Relaxed structures: CaAg2

Biaxial strain was applied to CaAg2 in the (010) plane. Positive strain is tensile. The atoms and the rest of the lattice relaxed, so that the only stress is the imposed one.

CaAg2 (Imma), relaxed in optB86b-vdW (VASP):
{"group": "Imma", "cell": {"a": 4.67, "b": 7.154, "c": 8.132}, "sites": [["Ag", "8h", 0, 0.0483, 0.3375], ["Ca", "4e", 0, 0.25, 0.9558]]}

CaAg2 (Imma), relaxed in BEEF-vdW (VASP):
{"group": "Imma", "cell": {"a": 4.81, "b": 7.374, "c": 8.361}, "sites": [["Ag", "8h", 0, 0.0448, 0.3367], ["Ca", "4e", 0, 0.25, 0.9591]]}

CaAg2 (Imma), relaxed in r2SCAN+D3(BJ)-ATM (our DFT code):
{"group": "Imma", "cell": {"a": 4.658, "b": 7.211, "c": 8.092}, "sites": [["Ag", "8h", 0, 0.0512, 0.3378], ["Ca", "4e", 0, 0.25, 0.9532]]}

CaAg2 (Imma), relaxed in HISS (our DFT code):
{"group": "Imma", "cell": {"a": 4.697, "b": 7.426, "c": 8.306}, "sites": [["Ag", "8h", 0, 0.0529, 0.3388], ["Ca", "4e", 0, 0.25, 0.9529]]}

CaAg2 (Imma), relaxed in LDA (SIESTA):
{"group": "Imma", "cell": {"a": 4.586, "b": 7.092, "c": 7.922}, "sites": [["Ag", "8h", 0, 0.0534, 0.3377], ["Ca", "4e", 0, 0.25, 0.9523]]}

CaAg2 (Imma), -3% biaxial strain in the (010) plane, relaxed in r2SCAN (our DFT code):
{"group": "Imma", "cell": {"a": 4.538, "b": 7.49, "c": 7.87}, "sites": [["Ag", "8h", 0, 0.0573, 0.3392], ["Ca", "4e", 0, 0.25, 0.9504]]}

CaAg2 (Imma), -3% biaxial strain in the (010) plane, relaxed in PBEsol (our DFT code):
{"group": "Imma", "cell": {"a": 4.498, "b": 7.383, "c": 7.807}, "sites": [["Ag", "8h", 0, 0.0577, 0.3394], ["Ca", "4e", 0, 0.25, 0.95]]}

CaAg2 (Imma), -3% biaxial strain in the (010) plane, relaxed in BEEF-vdW (VASP):
{"group": "Imma", "cell": {"a": 4.666, "b": 7.568, "c": 8.11}, "sites": [["Ag", "8h", 0, 0.0512, 0.338], ["Ca", "4e", 0, 0.25, 0.9549]]}

CaAg2 (Imma), -3% biaxial strain in the (010) plane, relaxed in r2SCAN+D3(BJ)-ATM (our DFT code):
{"group": "Imma", "cell": {"a": 4.518, "b": 7.422, "c": 7.851}, "sites": [["Ag", "8h", 0, 0.0568, 0.3392], ["Ca", "4e", 0, 0.25, 0.9498]]}

CaAg2 (Imma), -3% biaxial strain in the (010) plane, relaxed in HSE06 (our DFT code):
{"group": "Imma", "cell": {"a": 4.547, "b": 7.582, "c": 8.041}, "sites": [["Ag", "8h", 0, 0.0571, 0.3403], ["Ca", "4e", 0, 0.25, 0.95]]}

CaAg2 (Imma), -3% biaxial strain in the (010) plane, relaxed in LDA (SIESTA):
{"group": "Imma", "cell": {"a": 4.449, "b": 7.295, "c": 7.684}, "sites": [["Ag", "8h", 0, 0.059, 0.3393], ["Ca", "4e", 0, 0.25, 0.948]]}

CaAg2 (Imma), -1.5% biaxial strain in the (010) plane, relaxed in r2SCAN (our DFT code):
{"group": "Imma", "cell": {"a": 4.608, "b": 7.38, "c": 7.992}, "sites": [["Ag", "8h", 0, 0.0545, 0.3384], ["Ca", "4e", 0, 0.25, 0.952]]}

CaAg2 (Imma), -1.5% biaxial strain in the (010) plane, relaxed in PBEsol (our DFT code):
{"group": "Imma", "cell": {"a": 4.568, "b": 7.273, "c": 7.928}, "sites": [["Ag", "8h", 0, 0.0548, 0.3385], ["Ca", "4e", 0, 0.25, 0.9519]]}

CaAg2 (Imma), -1.5% biaxial strain in the (010) plane, relaxed in BEEF-vdW (VASP):
{"group": "Imma", "cell": {"a": 4.738, "b": 7.472, "c": 8.236}, "sites": [["Ag", "8h", 0, 0.048, 0.3373], ["Ca", "4e", 0, 0.25, 0.9571]]}

CaAg2 (Imma), -1.5% biaxial strain in the (010) plane, relaxed in r2SCAN+D3(BJ)-ATM (our DFT code):
{"group": "Imma", "cell": {"a": 4.588, "b": 7.312, "c": 7.972}, "sites": [["Ag", "8h", 0, 0.0539, 0.3384], ["Ca", "4e", 0, 0.25, 0.9516]]}

CaAg2 (Imma), -1.5% biaxial strain in the (010) plane, relaxed in HSE06 (our DFT code):
{"group": "Imma", "cell": {"a": 4.617, "b": 7.473, "c": 8.165}, "sites": [["Ag", "8h", 0, 0.0543, 0.3395], ["Ca", "4e", 0, 0.25, 0.9517]]}

CaAg2 (Imma), -1.5% biaxial strain in the (010) plane, relaxed in LDA (SIESTA):
{"group": "Imma", "cell": {"a": 4.518, "b": 7.191, "c": 7.803}, "sites": [["Ag", "8h", 0, 0.0561, 0.3384], ["Ca", "4e", 0, 0.25, 0.9502]]}

CaAg2 (Imma), +1.5% biaxial strain in the (010) plane, relaxed in r2SCAN (our DFT code):
{"group": "Imma", "cell": {"a": 4.748, "b": 7.181, "c": 8.235}, "sites": [["Ag", "8h", 0, 0.0493, 0.3373], ["Ca", "4e", 0, 0.25, 0.9547]]}

CaAg2 (Imma), +1.5% biaxial strain in the (010) plane, relaxed in PBEsol (our DFT code):
{"group": "Imma", "cell": {"a": 4.707, "b": 7.056, "c": 8.169}, "sites": [["Ag", "8h", 0, 0.0488, 0.3373], ["Ca", "4e", 0, 0.25, 0.9554]]}

CaAg2 (Imma), +1.5% biaxial strain in the (010) plane, relaxed in BEEF-vdW (VASP):
{"group": "Imma", "cell": {"a": 4.883, "b": 7.276, "c": 8.486}, "sites": [["Ag", "8h", 0, 0.0417, 0.3363], ["Ca", "4e", 0, 0.25, 0.9609]]}

CaAg2 (Imma), +1.5% biaxial strain in the (010) plane, relaxed in r2SCAN+D3(BJ)-ATM (our DFT code):
{"group": "Imma", "cell": {"a": 4.728, "b": 7.105, "c": 8.215}, "sites": [["Ag", "8h", 0, 0.0483, 0.3373], ["Ca", "4e", 0, 0.25, 0.9547]]}

CaAg2 (Imma), +1.5% biaxial strain in the (010) plane, relaxed in HSE06 (our DFT code):
{"group": "Imma", "cell": {"a": 4.758, "b": 7.302, "c": 8.414}, "sites": [["Ag", "8h", 0, 0.0495, 0.3382], ["Ca", "4e", 0, 0.25, 0.9544]]}

CaAg2 (Imma), +1.5% biaxial strain in the (010) plane, relaxed in LDA (SIESTA):
{"group": "Imma", "cell": {"a": 4.656, "b": 6.983, "c": 8.04}, "sites": [["Ag", "8h", 0, 0.0504, 0.337], ["Ca", "4e", 0, 0.25, 0.9542]]}

CaAg2 (Imma), +3% biaxial strain in the (010) plane, relaxed in r2SCAN (our DFT code):
{"group": "Imma", "cell": {"a": 4.819, "b": 7.084, "c": 8.357}, "sites": [["Ag", "8h", 0, 0.0467, 0.3369], ["Ca", "4e", 0, 0.25, 0.9558]]}

CaAg2 (Imma), +3% biaxial strain in the (010) plane, relaxed in PBEsol (our DFT code):
{"group": "Imma", "cell": {"a": 4.777, "b": 6.958, "c": 8.29}, "sites": [["Ag", "8h", 0, 0.046, 0.3369], ["Ca", "4e", 0, 0.25, 0.9569]]}

CaAg2 (Imma), +3% biaxial strain in the (010) plane, relaxed in optB86b-vdW (VASP):
{"group": "Imma", "cell": {"a": 4.809, "b": 6.956, "c": 8.379}, "sites": [["Ag", "8h", 0, 0.0422, 0.3366], ["Ca", "4e", 0, 0.25, 0.9592]]}

CaAg2 (Imma), +3% biaxial strain in the (010) plane, relaxed in BEEF-vdW (VASP):
{"group": "Imma", "cell": {"a": 4.955, "b": 7.195, "c": 8.612}, "sites": [["Ag", "8h", 0, 0.0392, 0.336], ["Ca", "4e", 0, 0.25, 0.9623]]}

CaAg2 (Imma), +3% biaxial strain in the (010) plane, relaxed in r2SCAN+D3(BJ)-ATM (our DFT code):
{"group": "Imma", "cell": {"a": 4.798, "b": 7.009, "c": 8.336}, "sites": [["Ag", "8h", 0, 0.0456, 0.3369], ["Ca", "4e", 0, 0.25, 0.956]]}

CaAg2 (Imma), +3% biaxial strain in the (010) plane, relaxed in HSE06 (our DFT code):
{"group": "Imma", "cell": {"a": 4.828, "b": 7.21, "c": 8.538}, "sites": [["Ag", "8h", 0, 0.0471, 0.3378], ["Ca", "4e", 0, 0.25, 0.9557]]}

CaAg2 (Imma), +3% biaxial strain in the (010) plane, relaxed in HISS (our DFT code):
{"group": "Imma", "cell": {"a": 4.837, "b": 7.26, "c": 8.555}, "sites": [["Ag", "8h", 0, 0.0485, 0.3378], ["Ca", "4e", 0, 0.25, 0.9551]]}

CaAg2 (Imma), +3% biaxial strain in the (010) plane, relaxed in LDA (SIESTA):
{"group": "Imma", "cell": {"a": 4.724, "b": 6.874, "c": 8.159}, "sites": [["Ag", "8h", 0, 0.0472, 0.3365], ["Ca", "4e", 0, 0.25, 0.9562]]}

CaAg2 (Imma), +3% biaxial strain in the (010) plane, other dimensions held, relaxed in r2SCAN (our DFT code):
{"group": "Imma", "cell": {"a": 4.819, "b": 7.284, "c": 8.357}, "sites": [["Ag", "8h", 0, 0.0495, 0.3371], ["Ca", "4e", 0, 0.25, 0.9557]]}

CaAg2 (Imma), +3% biaxial strain in the (010) plane, other dimensions held, relaxed in PBEsol (our DFT code):
{"group": "Imma", "cell": {"a": 4.777, "b": 7.169, "c": 8.29}, "sites": [["Ag", "8h", 0, 0.0496, 0.3373], ["Ca", "4e", 0, 0.25, 0.9561]]}

CaAg2 (Imma), +3% biaxial strain in the (010) plane, other dimensions held, relaxed in BEEF-vdW (VASP):
{"group": "Imma", "cell": {"a": 4.955, "b": 7.374, "c": 8.612}, "sites": [["Ag", "8h", 0, 0.0412, 0.3361], ["Ca", "4e", 0, 0.25, 0.9619]]}

CaAg2 (Imma), +3% biaxial strain in the (010) plane, other dimensions held, relaxed in r2SCAN+D3(BJ)-ATM (our DFT code):
{"group": "Imma", "cell": {"a": 4.798, "b": 7.211, "c": 8.336}, "sites": [["Ag", "8h", 0, 0.0486, 0.3372], ["Ca", "4e", 0, 0.25, 0.9554]]}

CaAg2 (Imma), +3% biaxial strain in the (010) plane, other dimensions held, relaxed in HSE06 (our DFT code):
{"group": "Imma", "cell": {"a": 4.828, "b": 7.388, "c": 8.538}, "sites": [["Ag", "8h", 0, 0.0494, 0.338], ["Ca", "4e", 0, 0.25, 0.9555]]}

CaAg2 (Imma), +3% biaxial strain in the (010) plane, other dimensions held, relaxed in LDA (SIESTA):
{"group": "Imma", "cell": {"a": 4.724, "b": 7.092, "c": 8.159}, "sites": [["Ag", "8h", 0, 0.0512, 0.3369], ["Ca", "4e", 0, 0.25, 0.9551]]}
